Mo2RuCuAl8 (Pmm2)

The starting structure is that of Al2Cu (P4/mmm), with 1/2 of the Cu replaced by Mo and 1/4 of the Cu replaced by Ru in one ordered arrangement.

We optimised the atoms and lattice with plane-wave r2SCAN in VASP, keeping the symmetry. For comparison we relaxed it with PBEsol (VASP) and the machine-learned potential PET-OMAD-S.

Computing times, on virtual CPUs of a shared server
Method | k-points | One run
r2SCAN (VASP) | 11×7×2 | not given
r2SCAN (GPAW) | 11×7×2 | 3.9 min on 8 CPUs
PBEsol (VASP) | 11×7×2 | not given
PET-OMAD-S | n/a | under 1 s on 1 CPU
One run is the wall time to compute the 12-atom cell from scratch, at fixed geometry with those k-points, plus any analysis of its bands, orbitals and charges, which differs between methods.

The density of states is a broadened average over interpolated bands, and can be 20% or more from the value at the Fermi level itself. The k-mesh alone can make changes of about 3% in the density of states, so its trend here is hardly resolved.

The crystal is orthorhombic (Pmm2). Its primitive cell in POSCAR format:
Mo2RuCuAl8
1.0
-2.7814 0 0
0 -4.3751 0
0 0 17.4634
Al Cu Mo Ru
8 1 2 1
Direct
0.5 0.5 0.9941
0.5 0 0.1158
0.5 0.5 0.2464
0.5 0 0.3746
0.5 0.5 0.5033
0.5 0 0.6322
0.5 0.5 0.7576
0.5 0 0.8769
0 0 0.7537
0 0 0.2453
0 0 0.505
0 0 0.9952

Formation energy (eV/atom): PBEsol gives −0.105, PET-OMAD-S gives −0.110
Volume per atom (Å³): r2SCAN gives 17.71, PBEsol gives 17.56, PET-OMAD-S gives 17.53
Bulk modulus (GPa): PET-OMAD-S gives 110
Density of states within 0.4 eV of E_F (states/eV per atom): r2SCAN gives 0.44, PBEsol gives 0.47

It has no band gap in r2SCAN, and the states at the Fermi level are mainly Mo d and Ru d.

At 0 K, PET-OMAD-S finds it unstable, with imaginary vibration in a supercell of 48 atoms (down to 129i cm⁻¹).